Relaxed structures: CdZnS2

In CdZnS2, one Cd atom in 9 was replaced by Ga or Ag. All runs used one cell of 36 atoms, in which the atoms and the lattice relaxed.

Ga substituting for Cd in CdZnS2 (P3m1), 1 in 9, relaxed in PBEsol (VASP):
{"group": "R3m", "cell": {"a": 11.799, "c": 19.569}, "sites": [["Cd", "3a", 0, 0, 0.1636], ["Cd", "3a", 0, 0, 0.4961], ["Cd", "18c", 0.0004, 0.3337, 0.1632], ["Ga", "3a", 0, 0, 0.8335], ["S", "3a", 0, 0, 0.0352], ["S", "3a", 0, 0, 0.3681], ["S", "3a", 0, 0, 0.7084], ["S", "9b", 0.2121, 0.1061, 0.8791], ["S", "9b", 0.2213, 0.1106, 0.5489], ["S", "9b", 0.2219, 0.4438, 0.8811], ["S", "18c", 0.0006, 0.3338, 0.7014], ["Zn", "9b", 0.2213, 0.1107, 0.6676], ["Zn", "9b", 0.2215, 0.1107, 0.9994], ["Zn", "9b", 0.2222, 0.1111, 0.3326]]}

Ag substituting for Cd in CdZnS2 (P3m1), 1 in 9, spin-polarized, relaxed in PBEsol (VASP):
{"group": "R3m", "cell": {"a": 11.746, "c": 19.651}, "sites": [["Ag", "3a", 0, 0, 0.8259], ["Cd", "3a", 0, 0, 0.1636], ["Cd", "3a", 0, 0, 0.4972], ["Cd", "18c", 0.004, 0.3365, 0.4968], ["S", "3a", 0, 0, 0.0363], ["S", "3a", 0, 0, 0.3692], ["S", "3a", 0, 0, 0.7014], ["S", "9b", 0.2152, 0.1076, 0.8821], ["S", "9b", 0.2214, 0.4428, 0.2141], ["S", "9b", 0.222, 0.444, 0.8822], ["S", "18c", 0.0009, 0.3339, 0.369], ["Zn", "9b", 0.2196, 0.1098, 0.6655], ["Zn", "9b", 0.222, 0.4441, 0.0001], ["Zn", "9b", 0.2222, 0.4443, 0.666]]}

Ag substituting for Cd in CdZnS2 (P3m1), 1 in 9, spin-polarized, relaxed in r2SCAN+D3(BJ) (VASP):
{"group": "R3m", "cell": {"a": 11.756, "c": 19.744}, "sites": [["Ag", "3a", 0, 0, 0.8257], ["Cd", "3a", 0, 0, 0.1634], ["Cd", "3a", 0, 0, 0.4967], ["Cd", "18c", 0.0039, 0.3365, 0.4965], ["S", "3a", 0, 0, 0.0363], ["S", "3a", 0, 0, 0.3689], ["S", "3a", 0, 0, 0.7008], ["S", "9b", 0.2159, 0.1079, 0.8829], ["S", "9b", 0.2214, 0.4428, 0.2144], ["S", "9b", 0.222, 0.444, 0.8825], ["S", "18c", 0.0009, 0.3339, 0.369], ["Zn", "9b", 0.2195, 0.1097, 0.6654], ["Zn", "9b", 0.2219, 0.4439, 0.9997], ["Zn", "9b", 0.2221, 0.4442, 0.6661]]}
